ZnTeSe4 (P2/c)

This crystal was built from MgWO4 (P2/c) by replacing O by Se, then replacing Mg by Zn, then replacing W by Te.

The geometry is from PBEsol (VASP, 450 eV cutoff) under symmetry constraints. Values from the machine-learned potential PET-OMAD-S follow a separate relaxation.

Computing times, on virtual CPUs of a shared Intel Xeon server
Method | k-points | One run
PBEsol (VASP) | 6×5×5 | 2.7 min on 4 CPUs
TASK (VASP) | 6×5×5 | 6.2 min on 6 CPUs
HSE06 (VASP) | 3×3×3 | 15 min on 16 CPUs
PET-OMAD-S | n/a | under 1 s on 1 CPU
One run is the wall time to compute the 12-atom cell from scratch, at fixed geometry with those k-points, plus any analysis of its bands, orbitals and charges, which differs between methods.

The cell's proportions changed by 35% as it relaxed. A machine-learned potential finds that this structure, once disturbed, distorts and gains at least 8 meV per atom.

Formation energy (eV/atom): PBEsol gives −0.060, PET-OMAD-S gives −0.047
Volume per atom (Å³): PBEsol gives 26.56, PET-OMAD-S gives 26.74
Bulk modulus (GPa): PET-OMAD-S gives 23

It has no band gap in PBEsol. The hybrid CAM-B3LYP in the program VASP has no result, as it ends with partly filled bands, in which exact exchange at long range can trap a run.

At 0 K, PET-OMAD-S finds no imaginary vibration in a supercell of 48 atoms.

The crystal is monoclinic, P2/c (No. 13), with a = 5.441 Å, b = 9.041 Å, c = 6.642 Å, β = 102.7°. Its sites are Se 4g (0.238, 0.096, 0.019), 4g (0.191, 0.566, 0.046); Zn 2e (0, 0.746, 1/4); Te 2f (1/2, 0.290, 1/4). Zn has 4 Se at 2.42 to 2.49 Å.